Relaxed structures: SrPd2As2

One point defect at a time was put into SrPd2As2: As vacancy; Pd vacancy. The perfect cell has 25 atoms. Its lattice was held, and the atoms relaxed.

A neutral As vacancy in SrPd2As2 (I4/mmm), 25-atom cell, relaxed in PBE (Quantum ESPRESSO):
{"group": "I4", "cell": {"a": 9.941, "c": 10.379}, "sites": [["As", "2a", 0, 0, 0.2072], ["As", "8c", 0.0876, 0.706, 0.4857], ["As", "8c", 0.1045, 0.7006, 0.7359], ["Pd", "4b", 0, 0.5, 0.3619], ["Pd", "8c", 0.1006, 0.1866, 0.3526], ["Pd", "8c", 0.1171, 0.2417, 0.83], ["Sr", "2a", 0, 0, 0.6169], ["Sr", "8c", 0.0928, 0.7112, 0.09]]}

A neutral Pd vacancy in SrPd2As2 (I4/mmm), 25-atom cell, relaxed in PBE (Quantum ESPRESSO):
{"group": "I-4", "cell": {"a": 9.941, "c": 10.379}, "sites": [["As", "4e", 0, 0, 0.3747], ["As", "8g", 0.0967, 0.697, 0.8753], ["As", "8g", 0.1006, 0.7014, 0.124], ["Pd", "2c", 0, 0.5, 0.25], ["Pd", "8g", 0.1012, 0.2006, 0.747], ["Pd", "8g", 0.102, 0.1992, 0.2474], ["Sr", "2a", 0, 0, 0], ["Sr", "8g", 0.0994, 0.6971, 0.5034]]}
